Crystal record: CuIn2GeO6 (P-6m2)

CuIn2GeO6 was modelled from ZnIn2GeO6 (P-6m2; itself made from InGaO3 by substitution) by replacing Zn by Cu.

Method
Structure relaxed by LDA in the program VASP. Relaxed separately: the machine-learned potential MACE-MPA-0.

Computing times, on virtual CPUs of a shared server
Method | k-points | One run
LDA (VASP) | 10×10×3 | 3.2 min on 2 CPUs
r2SCAN (VASP) | 10×10×3 | 13 min on 4 CPUs
MACE-MPA-0 | n/a | under 1 s on 1 CPU
One run is the wall time to compute the 10-atom cell from scratch, at fixed geometry with those k-points, plus any analysis of its bands, orbitals and charges, which differs between methods.

A machine-learned potential finds that this structure, once disturbed, distorts and gains at least 8 meV per atom. The density of states is a broadened average over interpolated bands, and can be 20% or more from the value at the Fermi level itself. The orbitals' densities at the program's own Fermi level add up to more than the LDA density of states. Two such values in three are over 10% too low, and some by half. LDA often misses the gap of magnetic compounds like this one. Bulk CuIn2GeO6 was computed with parallel spins. At its relaxed geometry under LDA, one antiparallel start ends about 50 meV per magnetic atom higher, and no other order was tried.

Structure
The crystal is hexagonal (P-6m2). Its primitive cell in fractional coordinates:
a, b, c = 3.397, 3.397, 11.389 Å; α, β, γ = 90°, 90°, 120°
O 0.3333 0.6667 0.1589
O 0.6667 0.3333 0.6693
O 0.6667 0.3333 0.3307
O 0.3333 0.6667 0.8411
O 0 0 0
O 0 0 0.5
Cu 0.6667 0.3333 0.5
Ge 0.3333 0.6667 0
In 0 0 0.2671
In 0 0 0.7329

Properties
Property | LDA | MACE-MPA-0
Formation energy (eV/atom) | −1.593 | −1.393
Spin moment per atom (μB) | 0.10 | n/a
Volume per atom (Å³) | 11.38 | 12.12
Bulk modulus (GPa) | n/a | 148
Density of states at E_F (states/eV per atom) | 0.14 | n/a

It has no band gap in LDA, and the states at the Fermi level are mainly Cu d and O p. Local-orbital PBE in the program SIESTA disagrees on the density of states at E_F, giving 0.51 states/eV per atom.

Stability
At 0 K, MACE-MPA-0 finds it unstable, with imaginary vibration in a supercell of 40 atoms (down to 93i cm⁻¹).